Computed properties of La3As2Sb (P-3m1)

La3As2Sb was derived from Y3As2Bi (P-3m1) by replacing Y by La, then replacing Bi by Sb.

Our DFT code relaxed the cell in r2SCAN, with our DFT code's soft PAW datasets, plane waves to 500 eV, Gaussian smearing of 0.1 eV. That geometry also served for all-electron PBEsol+SOC (FLEUR). A copy was also relaxed with the hybrid HSE06 (our DFT code) and PBEsol (our DFT code).

Computing times, on virtual CPUs of a shared Intel Xeon server
Method | k-points | One run
r2SCAN (our DFT code) | 9×9×3 | 54 s on 1 CPU
r2SCAN (VASP) | 9×9×3 | not given
PBEsol (our DFT code) | 9×9×3 | 37 s on 1 CPU
PBEsol+SOC (FLEUR) | 9×9×3 | not given
SCAN (VASP) | 9×9×3 | not given
HSE06 (our DFT code) | 7×7×3 | 39 s on 4 CPUs
HSEsol (our DFT code) | 7×7×3 | 2.8 min on 4 CPUs
One run is the wall time to compute the 6-atom cell from scratch, at fixed geometry with those k-points, plus any analysis of its bands, orbitals and charges, which differs between methods.

HSE06 tends to make a metal's bands too wide and its moments too large, so a GGA is often nearer to measurement. The density of states is a broadened average over interpolated bands, and can be 20% or more from the value at the Fermi level itself.

The crystal is trigonal (P-3m1). Its primitive cell in extended XYZ format, in Å:
6
Lattice="-2.2305 -3.8633 0 4.4609 0 0 0 0 10.9856" pbc="T T T"
As 2.23 -1.288 9.22
As 0 -2.576 1.766
La 0 0 0
La 2.23 -1.288 3.519
La 0 -2.576 7.467
Sb 0 0 5.493

Formation energy (eV/atom): r2SCAN gives −1.729, HSE06 gives −1.705, PBEsol gives −1.432
Volume per atom (Å³): r2SCAN gives 31.55, HSE06 gives 31.22, PBEsol gives 30.11
Bulk modulus (GPa): HSE06 gives 65, PBEsol gives 66
Density of states at E_F (states/eV per atom): r2SCAN gives 0.07, HSE06 gives 0.06, PBEsol gives 0.17, PBEsol+SOC gives 0.15
Shear modulus (GPa): HSE06 gives 40, PBEsol gives 37
Debye temperature from elasticity (K): HSE06 gives 270, PBEsol gives 258
Highest phonon at Γ (cm⁻¹): r2SCAN gives 181, HSE06 gives 183, PBEsol gives 176

It has no band gap in r2SCAN, and the states at the Fermi level are mainly La d and Sb p. It has none in HSE06 or HSEsol either.

At 0 K, r2SCAN finds no imaginary vibration at the zone centre.